Crystal record: TbFe4Al2 (P42/mnm)

The starting structure is that of YRe4Si2 (P42/mnm), with Y replaced by Tb, Re replaced by Fe, and Si replaced by Al.

VASP relaxed the atoms and the lattice in PBE, with PBE PAW potentials (Al, Fe_pv, Tb_3), a 520 eV cutoff, Gaussian smearing of 0.1 eV and 4×4×7 k-points along the computed cell's own vectors. The spins are collinear and spin–orbit coupling is left out, so no moment has an orbital part. An atom's moment is the part within a sphere round it, so the atoms' moments needn't add up to the cell's. In a test, such moments on V to Ni lay typically 0.2 to 0.4 μB from measured ordered moments. In a test, a search of spin orders like the one below ended with antiparallel spins for three in four known antiferromagnets, and with parallel ones for seven in eight ferromagnets.

Computing times, on virtual CPUs of a shared server
Method | k-points | Work | Runs | Total CPU time
PBE (VASP) | 4×4×7 | 1 cell of 14 atoms, relaxed | 7 | 6.8 h
A total includes any relaxation, mostly from another method's geometry, and further runs for band edges, spin states, other properties or references, whose cells and meshes can differ.

The 4f electrons of Tb are frozen in the core, as in Tb³⁺, so no computed moment includes theirs. By Hund's rules the free ion has 9 μB, from spin and orbit together, and a crystal's field can lower that. The PBE formation energy is against the pure elements, each relaxed by the same method, and has no fitted corrections. In a test on known compounds, such values lay typically 0.05 eV per atom from measured enthalpies, and over 0.18 in one case of ten. It doesn't show whether the crystal is stable against other compounds.

Property | Method and value
Net spin moment of the 14-atom cell, without the 4f electrons of Tb | PBE gives 12.63 μB
Formation energy | PBE gives −0.148 eV/atom
Volume | PBE gives 14.78 Å³ per atom

In PBE the state given has antiparallel spins that don't cancel, and no gap or one of under 0.1 eV. Its spins started with sizes of 3 μB on Fe. The crystal was first relaxed from a start with parallel spins, and two other patterns of signs were then tried at that geometry. The first state is the one given. The nearest other had antiparallel spins that cancel, and lay 26 meV per atom of Fe above it. An order that wasn't tried may lie lower. The relaxation kept the symmetry of the atoms and their starting spins. Any distortions of under 0.02 Å were then averaged out.

The crystal is tetragonal (P42/mnm). Its 14-atom cell in fractional coordinates:
a, b, c = 7.154, 7.154, 4.043 Å; α, β, γ = 90°, 90°, 90°
Al 0.784 0.216 0
Al 0.216 0.784 0
Al 0.716 0.716 0.5
Al 0.284 0.284 0.5
Fe 0.899 0.6269 0
Fe 0.601 0.1269 0.5
Fe 0.3731 0.101 0
Fe 0.6269 0.899 0
Fe 0.8731 0.399 0.5
Fe 0.1269 0.601 0.5
Fe 0.101 0.3731 0
Fe 0.399 0.8731 0.5
Tb 0.5 0.5 0
Tb 0 0 0.5

Spin moments in μB, without the 4f electrons of Tb, in the same order of atoms:
PBE: −0.07 −0.07 −0.07 −0.07 1.81 1.81 1.81 1.81 1.81 1.81 1.81 1.81 −0.38 −0.38